Relaxed structures: Ta3Mo4

Films of Ta3Mo4 were cut with (001) or (101) faces. Each has the bulk's composition, and bare surfaces. Indices refer to the conventional cell of the ordered crystal (I4/mmm). On the cubic axes of the simpler crystal in which Mo and Ta aren't told apart, (001) is of the type {100} and (101) is of the type {710}. The in-plane lattice was held at the bulk's, and all atoms relaxed.

The (001) surface of Ta3Mo4 (I4/mmm), 11.2 Å film, relaxed in r2SCAN (VASP):
7
Lattice="3.2057 0 0 0 3.2057 0 0 0 22.6792" pbc="T T F"
Mo 0 0 6.621
Ta 1.603 1.603 8.086
Mo 0 0 9.721
Ta 1.603 1.603 11.34
Mo 0 0 12.958
Ta 1.603 1.603 14.593
Mo 0 0 16.058

The (001) surface of Ta3Mo4 (I4/mmm), 11.2 Å film, relaxed in PBEsol (Quantum ESPRESSO):
7
Lattice="3.1792 0 0 0 3.1792 0 0 0 22.6792" pbc="T T F"
Mo 0 0 6.657
Ta 1.59 1.59 8.113
Mo 0 0 9.733
Ta 1.59 1.59 11.34
Mo 0 0 12.946
Ta 1.59 1.59 14.566
Mo 0 0 16.022

The (101) surface of Ta3Mo4 (I4/mmm), 9.5 Å film, relaxed in r2SCAN (VASP):
21
Lattice="3.2057 0 0 -1.6028 11.3812 0 0 0 22.0051" pbc="T T F"
Mo 1.603 1.361 6.611
Mo 1.603 4.593 7.186
Ta 1.603 7.796 7.522
Ta 1.603 11.013 7.769
Ta 0 2.703 8.296
Mo 0 5.882 8.72
Mo 0 9.111 9.095
Mo 1.603 0.918 9.653
Mo 1.603 4.156 10.146
Ta 1.603 7.316 10.537
Ta 1.603 10.475 11.003
Ta 0 2.252 11.468
Mo 0 5.412 11.859
Mo 0 8.65 12.352
Mo 1.603 0.457 12.91
Mo 1.603 3.687 13.285
Ta 1.603 6.865 13.709
Ta 1.603 9.936 14.236
Ta 0 1.772 14.483
Mo 0 4.975 14.819
Mo 0 8.207 15.394

The (101) surface of Ta3Mo4 (I4/mmm), 9.5 Å film, relaxed in PBEsol (Quantum ESPRESSO):
21
Lattice="3.1792 0 0 -1.5896 11.2871 0 0 0 22.0051" pbc="T T F"
Mo 1.59 1.335 6.657
Mo 1.59 4.587 7.199
Ta 1.59 7.698 7.534
Ta 1.59 10.901 7.796
Ta 0 2.686 8.309
Mo 0 5.833 8.755
Mo 0 9.031 9.114
Mo 1.59 0.911 9.654
Mo 1.59 4.121 10.139
Ta 1.59 7.254 10.538
Ta 1.59 10.388 11.003
Ta 0 2.235 11.467
Mo 0 5.368 11.866
Mo 0 8.579 12.351
Mo 1.59 0.458 12.891
Mo 1.59 3.656 13.251
Ta 1.59 6.803 13.696
Ta 1.59 9.875 14.209
Ta 0 1.791 14.471
Mo 0 4.903 14.806
Mo 0 8.154 15.348
